Crystal record: BeHgZn3S5 (Imm2)

This crystal was derived from BeHgZn3Te5 (Imm2; itself made from ZnTe by substitution) by replacing Te by S.

Method
The geometry is from PBEsol (VASP, 450 eV cutoff) under symmetry constraints. Single-point runs followed with the hybrid HSE06 (VASP). Values from the machine-learned potential PET-OMAD-S follow a separate relaxation.

Computing times, on virtual CPUs of a shared Intel Xeon server
Method | k-points | One run
PBEsol (VASP) | 6×6×6 | 4.9 min on 1 CPU
r2SCAN (VASP) | 6×6×6 | 2.8 min on 16 CPUs
SCAN+rVV10 (VASP) | 6×6×6 | 6.3 min on 16 CPUs
HSE06 (VASP) | 4×4×4 | 11 min on 16 CPUs
DD-r2SCANH (VASP) | 4×4×4 | 13 min on 16 CPUs
PET-OMAD-S | n/a | under 1 s on 1 CPU
One run is the wall time to compute the 10-atom cell from scratch, at fixed geometry with those k-points, plus any analysis of its bands, orbitals and charges, which differs between methods. One run of DD-r2SCANH (VASP) leaves out the run for its permittivity.

Spin-orbit coupling is left out of the properties listed below, though the crystal holds Hg. The formation energy's elemental references include the S8 molecule.

Structure
The crystal is orthorhombic (Imm2). Its primitive cell in extended XYZ format, in Å:
10
Lattice="0 -3.7536 0 -3.7537 0 0 1.8769 -1.8768 -13.6681" pbc="T T T"
Be -1.877 -1.877 -0.063
Zn -1.877 -1.877 -11.275
Zn -1.877 -1.877 -5.23
Zn 0 -3.754 -2.516
S -1.877 -3.754 -9.937
S 0 -1.877 -6.568
S -1.877 -3.754 -3.872
S 0 -1.877 -1.151
S 0 -1.877 -12.643
Hg 0 -3.754 -8.252

Stability
At 0 K, PBEsol finds no imaginary vibration at the zone centre.

Properties
Property | Method and value
Band gap (eV) | PBEsol gives 1.40, HSE06 gives 2.58
Formation energy (eV/atom) | PBEsol gives −0.705, PET-OMAD-S gives −0.723
Volume per atom (Å³) | PBEsol gives 19.26, PET-OMAD-S gives 19.20
Bulk modulus (GPa) | PBEsol gives 78, PET-OMAD-S gives 76
Harmonic-mean electron mass (m_e) | PBEsol gives 0.192
Harmonic-mean hole mass (m_e) | PBEsol gives 0.39

In PBEsol the gap is direct; the valence edge is mainly S p; the conduction edge is mainly S s, Hg s and Zn s.